Relaxed structures: Pb2AlNbO6

In Pb2AlNbO6, every Pb atom was replaced by Sr, Sn or Ba. Each began in the structure of Pb2AlNbO6, and the atoms and the lattice relaxed within its symmetry.

Sn2AlNbO6 (Pmm2), unstable to distortion according to a learned potential, relaxed in PBEsol (VASP) (doubtful: it relaxed to a cell whose proportions differ from the given one's by over 8%):
{"group": "Pmm2", "cell": {"a": 3.837, "b": 7.713, "c": 4.138}, "sites": [["Al", "1c", 0.5, 0, 0.4292], ["Nb", "1d", 0.5, 0.5, 0.4245], ["O", "1a", 0, 0, 0.5091], ["O", "1b", 0, 0.5, 0.5198], ["O", "1c", 0.5, 0, 0.9857], ["O", "1d", 0.5, 0.5, 0.9869], ["O", "2h", 0.5, 0.2448, 0.5065], ["Sn", "2g", 0, 0.2152, 0.8757]]}

Ba2AlNbO6 (Pmmm), held on the lattice of Pb2AlNbO6, relaxed in HSE06 (VASP):
{"group": "Pmmm", "cell": {"a": 3.916, "b": 4.004, "c": 7.805}, "sites": [["Al", "1f", 0.5, 0.5, 0], ["Ba", "2q", 0, 0, 0.2266], ["Nb", "1h", 0.5, 0.5, 0.5], ["O", "1b", 0.5, 0, 0], ["O", "1d", 0.5, 0, 0.5], ["O", "1e", 0, 0.5, 0], ["O", "1g", 0, 0.5, 0.5], ["O", "2t", 0.5, 0.5, 0.2521]]}

Ba2AlNbO6 (Pmmm), held on the lattice of Pb2AlNbO6, relaxed in PBEsol (VASP):
{"group": "Pmmm", "cell": {"a": 3.927, "b": 3.969, "c": 7.799}, "sites": [["Al", "1f", 0.5, 0.5, 0], ["Ba", "2q", 0, 0, 0.227], ["Nb", "1h", 0.5, 0.5, 0.5], ["O", "1b", 0.5, 0, 0], ["O", "1d", 0.5, 0, 0.5], ["O", "1e", 0, 0.5, 0], ["O", "1g", 0, 0.5, 0.5], ["O", "2t", 0.5, 0.5, 0.2504]]}

Ba2AlNbO6 (Pmmm), held on the lattice of Pb2AlNbO6, relaxed in r2SCAN (VASP):
{"group": "Pmmm", "cell": {"a": 3.933, "b": 4.003, "c": 7.817}, "sites": [["Al", "1f", 0.5, 0.5, 0], ["Ba", "2q", 0, 0, 0.2272], ["Nb", "1h", 0.5, 0.5, 0.5], ["O", "1b", 0.5, 0, 0], ["O", "1d", 0.5, 0, 0.5], ["O", "1e", 0, 0.5, 0], ["O", "1g", 0, 0.5, 0.5], ["O", "2t", 0.5, 0.5, 0.2505]]}
